Relaxed structures: WGe2

Biaxial strain was applied to WGe2 in the (110) plane. Positive strain is tensile. The atoms and the rest of the lattice relaxed, so that the only stress is the imposed one.

WGe2 (I4/mmm), relaxed in r2SCAN (our DFT code):
{"group": "I4/mmm", "cell": {"a": 3.323, "c": 8.181}, "sites": [["Ge", "4e", 0, 0, 0.3377], ["W", "2a", 0, 0, 0]]}

WGe2 (I4/mmm), relaxed in r2SCAN+SOC (our DFT code):
{"group": "I4/mmm", "cell": {"a": 3.323, "c": 8.182}, "sites": [["Ge", "4e", 0, 0, 0.3376], ["W", "2a", 0, 0, 0]]}

WGe2 (I4/mmm), relaxed in HSE06 (our DFT code):
{"group": "I4/mmm", "cell": {"a": 3.315, "c": 8.16}, "sites": [["Ge", "4e", 0, 0, 0.3377], ["W", "2a", 0, 0, 0]]}

WGe2 (I4/mmm), relaxed in HSE12s (our DFT code):
{"group": "I4/mmm", "cell": {"a": 3.309, "c": 8.141}, "sites": [["Ge", "4e", 0, 0, 0.3377], ["W", "2a", 0, 0, 0]]}

WGe2 (I4/mmm), relaxed in optB88-vdW (CP2K):
{"group": "I4/mmm", "cell": {"a": 3.376, "c": 8.383}, "sites": [["Ge", "4e", 0, 0, 0.3389], ["W", "2a", 0, 0, 0]]}

WGe2 (I4/mmm), -2.4% biaxial strain in the (110) plane, relaxed in r2SCAN (our DFT code):
{"group": "Fmmm", "cell": {"a": 4.587, "b": 4.739, "c": 7.985}, "sites": [["Ge", "8i", 0, 0, 0.3366], ["W", "4a", 0, 0, 0]]}

WGe2 (I4/mmm), -2.4% biaxial strain in the (110) plane, relaxed in PBEsol (GPAW):
{"group": "Fmmm", "cell": {"a": 4.564, "b": 4.717, "c": 7.999}, "sites": [["Ge", "8i", 0, 0, 0.3361], ["W", "4a", 0, 0, 0]]}

WGe2 (I4/mmm), -2.4% biaxial strain in the (110) plane, relaxed in HSE06 (our DFT code):
{"group": "Fmmm", "cell": {"a": 4.575, "b": 4.727, "c": 7.964}, "sites": [["Ge", "8i", 0, 0, 0.3367], ["W", "4a", 0, 0, 0]]}

WGe2 (I4/mmm), -2.4% biaxial strain in the (110) plane, relaxed in HSE12s (our DFT code):
{"group": "Fmmm", "cell": {"a": 4.568, "b": 4.719, "c": 7.946}, "sites": [["Ge", "8i", 0, 0, 0.3367], ["W", "4a", 0, 0, 0]]}

WGe2 (I4/mmm), -2.4% biaxial strain in the (110) plane, relaxed in optB88-vdW (CP2K):
{"group": "Fmmm", "cell": {"a": 4.66, "b": 4.816, "c": 8.183}, "sites": [["Ge", "8i", 0, 0, 0.3376], ["W", "4a", 0, 0, 0]]}

WGe2 (I4/mmm), -1.2% biaxial strain in the (110) plane, relaxed in r2SCAN (our DFT code):
{"group": "Fmmm", "cell": {"a": 4.643, "b": 4.719, "c": 8.083}, "sites": [["Ge", "8i", 0, 0, 0.3372], ["W", "4a", 0, 0, 0]]}

WGe2 (I4/mmm), -1.2% biaxial strain in the (110) plane, relaxed in PBEsol (GPAW):
{"group": "Fmmm", "cell": {"a": 4.62, "b": 4.696, "c": 8.097}, "sites": [["Ge", "8i", 0, 0, 0.3366], ["W", "4a", 0, 0, 0]]}

WGe2 (I4/mmm), -1.2% biaxial strain in the (110) plane, relaxed in HSE06 (our DFT code):
{"group": "Fmmm", "cell": {"a": 4.631, "b": 4.707, "c": 8.062}, "sites": [["Ge", "8i", 0, 0, 0.3372], ["W", "4a", 0, 0, 0]]}

WGe2 (I4/mmm), -1.2% biaxial strain in the (110) plane, relaxed in HSE12s (our DFT code):
{"group": "Fmmm", "cell": {"a": 4.624, "b": 4.699, "c": 8.043}, "sites": [["Ge", "8i", 0, 0, 0.3372], ["W", "4a", 0, 0, 0]]}

WGe2 (I4/mmm), -1.2% biaxial strain in the (110) plane, relaxed in optB88-vdW (CP2K):
{"group": "Fmmm", "cell": {"a": 4.717, "b": 4.795, "c": 8.283}, "sites": [["Ge", "8i", 0, 0, 0.3382], ["W", "4a", 0, 0, 0]]}

WGe2 (I4/mmm), +1.2% biaxial strain in the (110) plane, relaxed in r2SCAN (our DFT code):
{"group": "Fmmm", "cell": {"a": 4.68, "b": 4.756, "c": 8.279}, "sites": [["Ge", "8i", 0, 0, 0.3383], ["W", "4a", 0, 0, 0]]}

WGe2 (I4/mmm), +1.2% biaxial strain in the (110) plane, relaxed in PBEsol (GPAW):
{"group": "Fmmm", "cell": {"a": 4.656, "b": 4.732, "c": 8.294}, "sites": [["Ge", "8i", 0, 0, 0.3377], ["W", "4a", 0, 0, 0]]}

WGe2 (I4/mmm), +1.2% biaxial strain in the (110) plane, relaxed in HSE06 (our DFT code):
{"group": "Fmmm", "cell": {"a": 4.669, "b": 4.744, "c": 8.258}, "sites": [["Ge", "8i", 0, 0, 0.3383], ["W", "4a", 0, 0, 0]]}

WGe2 (I4/mmm), +1.2% biaxial strain in the (110) plane, relaxed in HSE12s (our DFT code):
{"group": "Fmmm", "cell": {"a": 4.662, "b": 4.736, "c": 8.239}, "sites": [["Ge", "8i", 0, 0, 0.3383], ["W", "4a", 0, 0, 0]]}

WGe2 (I4/mmm), +1.2% biaxial strain in the (110) plane, relaxed in optB88-vdW (CP2K):
{"group": "Fmmm", "cell": {"a": 4.755, "b": 4.832, "c": 8.485}, "sites": [["Ge", "8i", 0, 0, 0.3397], ["W", "4a", 0, 0, 0]]}

WGe2 (I4/mmm), +2.4% biaxial strain in the (110) plane, relaxed in r2SCAN (our DFT code):
{"group": "Fmmm", "cell": {"a": 4.662, "b": 4.812, "c": 8.377}, "sites": [["Ge", "8i", 0, 0, 0.339], ["W", "4a", 0, 0, 0]]}

WGe2 (I4/mmm), +2.4% biaxial strain in the (110) plane, relaxed in PBEsol (GPAW):
{"group": "Fmmm", "cell": {"a": 4.636, "b": 4.788, "c": 8.392}, "sites": [["Ge", "8i", 0, 0, 0.3383], ["W", "4a", 0, 0, 0]]}

WGe2 (I4/mmm), +2.4% biaxial strain in the (110) plane, relaxed in r2SCAN+SOC (our DFT code):
{"group": "Fmmm", "cell": {"a": 4.662, "b": 4.813, "c": 8.379}, "sites": [["Ge", "8i", 0, 0, 0.3389], ["W", "4a", 0, 0, 0]]}

WGe2 (I4/mmm), +2.4% biaxial strain in the (110) plane, relaxed in HSE06 (our DFT code):
{"group": "Fmmm", "cell": {"a": 4.651, "b": 4.8, "c": 8.356}, "sites": [["Ge", "8i", 0, 0, 0.3389], ["W", "4a", 0, 0, 0]]}

WGe2 (I4/mmm), +2.4% biaxial strain in the (110) plane, relaxed in HSE12s (our DFT code):
{"group": "Fmmm", "cell": {"a": 4.644, "b": 4.792, "c": 8.336}, "sites": [["Ge", "8i", 0, 0, 0.3389], ["W", "4a", 0, 0, 0]]}

WGe2 (I4/mmm), +2.4% biaxial strain in the (110) plane, relaxed in optB88-vdW (CP2K):
{"group": "Fmmm", "cell": {"a": 4.735, "b": 4.889, "c": 8.585}, "sites": [["Ge", "8i", 0, 0, 0.3405], ["W", "4a", 0, 0, 0]]}

WGe2 (I4/mmm), +2.4% biaxial strain in the (110) plane, other dimensions held, relaxed in r2SCAN (our DFT code):
{"group": "Fmmm", "cell": {"a": 4.7, "b": 4.812, "c": 8.377}, "sites": [["Ge", "8i", 0, 0, 0.3391], ["W", "4a", 0, 0, 0]]}

WGe2 (I4/mmm), +2.4% biaxial strain in the (110) plane, other dimensions held, relaxed in PBEsol (GPAW):
{"group": "Fmmm", "cell": {"a": 4.676, "b": 4.788, "c": 8.392}, "sites": [["Ge", "8i", 0, 0, 0.3384], ["W", "4a", 0, 0, 0]]}

WGe2 (I4/mmm), +2.4% biaxial strain in the (110) plane, other dimensions held, relaxed in HSE06 (our DFT code):
{"group": "Fmmm", "cell": {"a": 4.687, "b": 4.8, "c": 8.356}, "sites": [["Ge", "8i", 0, 0, 0.339], ["W", "4a", 0, 0, 0]]}

WGe2 (I4/mmm), +2.4% biaxial strain in the (110) plane, other dimensions held, relaxed in HSE12s (our DFT code):
{"group": "Fmmm", "cell": {"a": 4.68, "b": 4.792, "c": 8.336}, "sites": [["Ge", "8i", 0, 0, 0.339], ["W", "4a", 0, 0, 0]]}

WGe2 (I4/mmm), +2.4% biaxial strain in the (110) plane, other dimensions held, relaxed in optB88-vdW (CP2K):
{"group": "Fmmm", "cell": {"a": 4.775, "b": 4.889, "c": 8.585}, "sites": [["Ge", "8i", 0, 0, 0.3406], ["W", "4a", 0, 0, 0]]}
